Relaxed structures: FeCo3

Films of FeCo3 with (11-20) faces were cut to different thicknesses. Each has the bulk's composition, and bare surfaces. Indices refer to the conventional cell of the ordered crystal (R-3m). On the cubic axes of the simpler crystal in which Fe and Co aren't told apart, (11-20) is of the type {110}. The in-plane lattice was held at the bulk's, and all atoms relaxed.

FeCo3 (R-3m), spin-polarized, relaxed in PBEsol:
{"group": "R-3m", "cell": {"a": 2.465, "c": 24.153}, "sites": [["Co", "3a", 0, 0, 0], ["Co", "6c", 0, 0, 0.2509], ["Fe", "3b", 0, 0, 0.5]]}

FeCo3 (R-3m), spin-polarized, relaxed in r2SCAN:
{"group": "R-3m", "cell": {"a": 2.502, "c": 24.599}, "sites": [["Co", "3a", 0, 0, 0], ["Co", "6c", 0, 0, 0.2516], ["Fe", "3b", 0, 0, 0.5]]}

The (11-20) surface of FeCo3 (R-3m), 3.7 Å film, spin-polarized, relaxed in PBEsol:
12
Lattice="8.1758 0.0002 0 -0.7434 4.2047 0 0 0 15.4654" pbc="T T F"
Fe 4.088 0 6.533
Co 1.835 1.084 6.619
Co -0.372 2.102 6.621
Co 5.598 3.121 6.619
Co 0 0 7.733
Co 5.966 1.014 7.733
Fe 3.716 2.102 7.733
Co 1.467 3.19 7.733
Co 1.835 1.084 8.847
Co -0.372 2.102 8.844
Co 5.598 3.121 8.847
Fe 4.088 0 8.933

The (11-20) surface of FeCo3 (R-3m), 3.7 Å film, spin-polarized, relaxed in r2SCAN:
12
Lattice="8.3236 0.0054 0 -0.7542 4.2656 0 0 0 15.4654" pbc="T T F"
Fe 4.162 0.003 6.49
Co 1.866 1.144 6.62
Co -0.377 2.133 6.641
Co 5.703 3.127 6.62
Co 0 0 7.733
Co 6.065 0.959 7.733
Fe 3.785 2.135 7.733
Co 1.504 3.312 7.733
Co 1.866 1.144 8.845
Co -0.377 2.133 8.824
Co 5.703 3.127 8.845
Fe 4.162 0.003 8.976

The (11-20) surface of FeCo3 (R-3m), 4.9 Å film, spin-polarized, relaxed in PBEsol:
16
Lattice="8.1758 0.0002 0 -0.7434 4.2047 0 0 0 16.6981" pbc="T T F"
Fe 4.088 0 6.457
Co 1.846 1.116 6.656
Co -0.372 2.102 6.657
Co 5.586 3.089 6.656
Co 0 0 7.695
Co 5.963 0.982 7.667
Fe 3.716 2.102 7.687
Co 1.469 3.223 7.667
Fe 4.088 0 9.011
Co 1.841 1.121 9.031
Co -0.372 2.102 9.003
Co 5.591 3.084 9.031
Co 0 0 10.041
Co 5.958 0.987 10.042
Co 1.474 3.218 10.042
Fe 3.716 2.102 10.241

The (11-20) surface of FeCo3 (R-3m), 4.9 Å film, spin-polarized, relaxed in r2SCAN:
16
Lattice="8.3236 0.0054 0 -0.7542 4.2656 0 0 0 16.6981" pbc="T T F"
Fe 4.162 0.003 6.387
Co 1.877 1.185 6.69
Co -0.377 2.133 6.687
Co 5.692 3.086 6.69
Co 6.073 0.92 7.614
Co 1.497 3.351 7.614
Co 0 0 7.723
Fe 3.785 2.135 7.685
Fe 4.162 0.003 9.013
Co -0.377 2.133 8.975
Co 1.874 1.218 9.084
Co 5.696 3.053 9.084
Co 0 0 10.011
Co 6.069 0.953 10.008
Co 1.5 3.318 10.008
Fe 3.785 2.135 10.311

The (11-20) surface of FeCo3 (R-3m), 6.2 Å film, spin-polarized, relaxed in PBEsol:
20
Lattice="8.1758 0.0002 0 -0.7434 4.2047 0 0 0 17.9308" pbc="T T F"
Fe 4.088 0 6.457
Co 1.85 1.075 6.635
Co -0.372 2.102 6.625
Co 5.582 3.13 6.635
Co 0 0 7.706
Co 5.967 1.024 7.7
Fe 3.716 2.102 7.664
Co 1.466 3.181 7.7
Fe 4.088 0 8.965
Co 1.829 1.07 8.965
Co -0.372 2.102 8.965
Co 5.603 3.135 8.965
Co 0 0 10.224
Co 5.967 1.024 10.231
Co 1.466 3.181 10.231
Fe 3.716 2.102 10.267
Co 1.85 1.075 11.296
Co -0.372 2.102 11.305
Co 5.582 3.13 11.296
Fe 4.088 0 11.474

The (11-20) surface of FeCo3 (R-3m), 6.2 Å film, spin-polarized, relaxed in r2SCAN:
20
Lattice="8.3236 0.0054 0 -0.7542 4.2656 0 0 0 17.9308" pbc="T T F"
Fe 4.162 0.003 6.341
Co 1.905 1.177 6.618
Co 5.664 3.094 6.618
Co -0.377 2.133 6.688
Fe 3.785 2.135 7.639
Co 0 0 7.743
Co 6.052 0.927 7.658
Co 1.518 3.344 7.658
Fe 4.162 0.003 8.965
Co 1.815 1.185 8.965
Co -0.377 2.133 8.965
Co 5.755 3.086 8.965
Co 0 0 10.187
Co 6.052 0.927 10.273
Fe 3.785 2.135 10.292
Co 1.518 3.344 10.273
Co -0.377 2.133 11.243
Co 1.905 1.177 11.313
Co 5.664 3.094 11.313
Fe 4.162 0.003 11.59

The (11-20) surface of FeCo3 (R-3m), 7.4 Å film, spin-polarized, relaxed in PBEsol:
24
Lattice="8.1758 0.0002 0 -0.7434 4.2047 0 0 0 19.1635" pbc="T T F"
Fe 4.088 0 6.465
Co -0.372 2.102 6.64
Co 1.842 1.081 6.651
Co 5.59 3.124 6.651
Co 0 0 7.703
Co 5.965 1.024 7.687
Fe 3.716 2.102 7.677
Co 1.468 3.181 7.687
Fe 4.088 0 8.939
Co 1.836 1.073 8.986
Co -0.372 2.102 8.964
Co 5.597 3.131 8.986
Co 0 0 10.199
Co 5.969 1.029 10.178
Fe 3.716 2.102 10.225
Co 1.464 3.176 10.178
Fe 4.088 0 11.486
Co 1.84 1.079 11.476
Co -0.372 2.102 11.461
Co 5.593 3.126 11.476
Co 0 0 12.523
Co 5.962 1.022 12.513
Co 1.47 3.183 12.513
Fe 3.716 2.102 12.698

The (11-20) surface of FeCo3 (R-3m), 7.4 Å film, spin-polarized, relaxed in r2SCAN:
24
Lattice="8.3236 0.0054 0 -0.7542 4.2656 0 0 0 19.1635" pbc="T T F"
Fe 4.162 0.003 6.264
Co 1.915 1.123 6.619
Co 5.655 3.148 6.619
Co -0.377 2.133 6.694
Co 6.061 0.967 7.644
Fe 3.785 2.135 7.578
Co 1.509 3.304 7.644
Co 0 0 7.74
Fe 4.162 0.003 8.921
Co 1.839 1.167 8.974
Co -0.377 2.133 9
Co 5.731 3.104 8.974
Co 0 0 10.164
Co 6.108 0.971 10.19
Fe 3.785 2.135 10.242
Co 1.462 3.3 10.19
Co -0.377 2.133 11.424
Co 1.886 1.172 11.52
Co 5.683 3.099 11.52
Fe 4.162 0.003 11.585
Co 0 0 12.47
Co 6.032 1.015 12.544
Co 1.537 3.256 12.544
Fe 3.785 2.135 12.899
